Crystal record: Sm4FeIn (F-43m)

The starting structure is that of Nd4PdCd (F-43m), with Nd replaced by Sm, Pd replaced by Fe, and Cd replaced by In.

Method
VASP relaxed the atoms and the lattice in PBE, with PBE PAW potentials (Fe_pv, In_d, Sm_3), a 520 eV cutoff, Gaussian smearing of 0.1 eV and 3×3×3 k-points along the computed cell's own vectors. The spins are collinear and spin–orbit coupling is left out, so no moment has an orbital part. An atom's moment is the part within a sphere round it, so the atoms' moments needn't add up to the cell's. In a test, a search of spin orders like the one below ended with antiparallel spins for three in four known antiferromagnets, and with parallel ones for seven in eight ferromagnets.

Computing times, on virtual CPUs of a shared Intel Xeon server
Method | k-points | Work | Runs | Total CPU time
PBE (VASP) | 3×3×3 | 1 cell of 24 atoms, relaxed | 4 | 4.8 h
A total includes any relaxation, mostly from another method's geometry, and further runs for band edges, spin states, other properties or references, whose cells and meshes can differ.

The 4f electrons of Sm are frozen in the core, as in Sm³⁺, so no computed moment includes theirs. By Hund's rules the free ion has 0.71 μB, from spin and orbit together, and a crystal's field can lower that. The PBE formation energy is against the pure elements, each relaxed by the same method, and has no fitted corrections. In a test on known compounds, such values lay typically 0.05 eV per atom from measured enthalpies, and over 0.18 in one case of ten. It doesn't show whether the crystal is stable against other compounds.

Structure
The crystal is cubic (F-43m). Its 24-atom cell in fractional coordinates:
a, b, c = 9.704, 9.704, 9.704 Å; α, β, γ = 60°, 60°, 60°
Fe 0.5908 0.1364 0.1364
Fe 0.1364 0.5908 0.1364
Fe 0.1364 0.1364 0.5908
Fe 0.1364 0.1364 0.1364
In 0.2566 0.5811 0.5811
In 0.5811 0.2566 0.5811
In 0.5811 0.5811 0.2566
In 0.5811 0.5811 0.5811
Sm 0.9615 0.3462 0.3462
Sm 0.3462 0.9615 0.3462
Sm 0.3462 0.3462 0.9615
Sm 0.3462 0.3462 0.3462
Sm 0.8095 0.1905 0.1905
Sm 0.1905 0.8095 0.8095
Sm 0.8095 0.1905 0.8095
Sm 0.1905 0.8095 0.1905
Sm 0.8095 0.8095 0.1905
Sm 0.1905 0.1905 0.8095
Sm 0.9413 0.5587 0.5587
Sm 0.5587 0.9413 0.9413
Sm 0.9413 0.5587 0.9413
Sm 0.5587 0.9413 0.5587
Sm 0.9413 0.9413 0.5587
Sm 0.5587 0.5587 0.9413

Spin moments in μB, without the 4f electrons of Sm, in the same order of atoms:
PBE: 0.24 0.24 0.24 0.24 0.00 0.00 0.00 0.00 −0.03 −0.03 −0.03 −0.03 −0.02 −0.02 −0.02 −0.02 −0.02 −0.02 −0.02 −0.02 −0.02 −0.02 −0.02 −0.02

Results
Net spin moment of the 24-atom cell, without the 4f electrons of Sm: PBE gives 0.29 μB
Formation energy: PBE gives −0.162 eV/atom
Volume: PBE gives 26.93 Å³ per atom

In PBE the state given has parallel spins, and no gap or one of under 0.1 eV. Its spins started with sizes of 3 μB on Fe. The crystal was first relaxed from a start with parallel spins, and two other patterns of signs were then tried at that geometry. The first state is the one given. The nearest other had no atom with a moment of 0.1 μB or more, with a net moment of 0.00 μB for this cell, and lay within 1 meV per atom of Fe of it, above or below. So small a difference leaves the true order open. The relaxation kept the symmetry of the atoms and their starting spins. Any distortions of under 0.02 Å were then averaged out.